Relaxed structures: HfGeO4

One point defect at a time was put into HfGeO4: Ge vacancy; Hf vacancy; Ge-on-Hf antisite. The perfect cell has 24 atoms. Its lattice was held, and the atoms relaxed.

A neutral Ge vacancy in HfGeO4 (C2/c), 24-atom cell, spin-polarized, relaxed in r2SCAN (VASP):
23
Lattice="-2.4236 2.4236 5.2383 2.4236 -2.4236 5.2383 4.8473 4.8473 0" pbc="T T T"
Hf 2.424 2.424 0.057
O 1.351 1.562 1.767
O 3.496 3.285 1.767
Ge 0.01 2.324 2.617
Ge 4.837 2.523 2.617
O -0.863 1.065 3.48
O 4.097 1.18 3.507
O 0.75 3.667 3.507
O 5.71 3.782 3.48
O 1.621 1.115 4.354
O 3.226 3.732 4.354
Hf 0 0 5.185
Ge 2.424 2.424 5.233
O 3.725 1.619 6.122
O 1.123 3.228 6.122
O -1.049 1.508 6.179
O 5.896 3.34 6.179
O 1.169 0.75 6.96
O 3.678 4.097 6.96
Hf 0.047 2.407 7.856
Hf 4.8 2.441 7.856
O 0.933 1.356 9.544
O 3.915 3.491 9.544

A neutral Ge vacancy in HfGeO4 (C2/c), 24-atom cell, spin-polarized, relaxed in PBEsol (VASP) (doubtful: it relaxed to a cell whose proportions differ from the given one's by over 8%):
23
Lattice="-2.4214 2.4214 5.2182 2.4214 -2.4214 5.2182 4.8429 4.8429 0" pbc="T T T"
Hf 2.421 2.421 0.029
O 1.358 1.543 1.744
O 3.485 3.3 1.744
Ge 0.011 2.288 2.602
Ge 4.832 2.555 2.602
O -0.873 1.064 3.502
O 4.079 1.208 3.492
O 0.764 3.635 3.492
O 5.716 3.779 3.502
O 1.614 1.113 4.322
O 3.229 3.729 4.322
Hf 0 0 5.194
Ge 2.421 2.421 5.205
O 3.721 1.616 6.102
O 1.122 3.227 6.102
O -1.031 1.478 6.212
O 5.874 3.364 6.212
O 1.199 0.76 6.915
O 3.644 4.083 6.915
Hf 0.055 2.388 7.828
Hf 4.788 2.455 7.828
O 0.962 1.378 9.468
O 3.881 3.465 9.468

A neutral Hf vacancy in HfGeO4 (C2/c), 24-atom cell, relaxed in r2SCAN (VASP):
23
Lattice="-2.4236 2.4236 5.2383 2.4236 -2.4236 5.2383 4.8473 4.8473 0" pbc="T T T"
Hf 2.424 2.424 0.037
O 1.392 1.619 1.835
O 3.456 3.228 1.835
O -1.049 1.264 3.501
O 5.896 3.583 3.501
O 3.705 1.189 3.673
O 1.143 3.659 3.673
O 2.326 1.163 4.287
O 2.521 3.684 4.287
Ge 2.424 2.424 5.712
O 3.992 1.699 6.056
O 0.855 3.148 6.056
O -1.351 1.51 6.239
O 6.198 3.338 6.239
O 1.607 1.192 7.023
O 3.24 3.655 7.023
Ge 2.189 -0.401 7.422
Ge 2.658 5.248 7.422
Hf 0.007 2.361 7.814
Hf 4.841 2.486 7.814
O 0.971 1.272 9.604
O 3.876 3.576 9.604
Ge 0 0 10.305

A neutral Hf vacancy in HfGeO4 (C2/c), 24-atom cell, relaxed in PBEsol (VASP) (doubtful: it relaxed to a cell whose proportions differ from the given one's by over 8%):
23
Lattice="-2.4214 2.4214 5.2182 2.4214 -2.4214 5.2182 4.8429 4.8429 0" pbc="T T T"
Hf 2.421 2.421 0.025
O 1.41 1.611 1.812
O 3.433 3.231 1.812
O -1.028 1.255 3.525
O 5.87 3.588 3.525
O 3.722 1.183 3.636
O 1.121 3.66 3.636
O 2.351 1.167 4.238
O 2.492 3.676 4.238
Ge 2.421 2.421 5.683
O 4.003 1.714 6.013
O 0.839 3.129 6.013
O -1.354 1.495 6.244
O 6.196 3.348 6.244
O 1.61 1.191 6.994
O 3.233 3.652 6.994
Ge 2.219 -0.385 7.44
Ge 2.624 5.228 7.44
Hf 0 2.334 7.776
Hf 4.843 2.509 7.776
O 0.964 1.269 9.553
O 3.879 3.574 9.553
Ge 0 0 10.288

A neutral Ge-on-Hf antisite in HfGeO4 (C2/c), 24-atom cell, relaxed in PBEsol (VASP) (doubtful: it relaxed to a cell whose proportions differ from the given one's by over 8%):
24
Lattice="-2.4214 2.4214 5.2182 2.4214 -2.4214 5.2182 4.8429 4.8429 0" pbc="T T T"
Hf 2.421 2.421 0.009
Ge 0 0 0.065
O 1.292 1.495 1.723
O 3.551 3.348 1.723
Ge 0.049 2.413 2.622
Ge 4.793 2.43 2.622
O -0.82 1.07 3.429
O 5.663 3.773 3.429
O 3.917 1.162 3.531
O 0.926 3.681 3.531
O 1.521 1.073 4.402
O 3.322 3.77 4.402
Ge 0 0 4.958
Ge 2.421 2.421 5.264
O -1.01 1.464 5.996
O 5.852 3.378 5.996
O 3.717 1.544 6.114
O 1.126 3.299 6.114
O 1.216 0.9 7.027
O 3.627 3.943 7.027
Hf 0.045 2.353 7.818
Hf 4.798 2.49 7.818
O 0.855 1.282 9.59
O 3.987 3.561 9.59
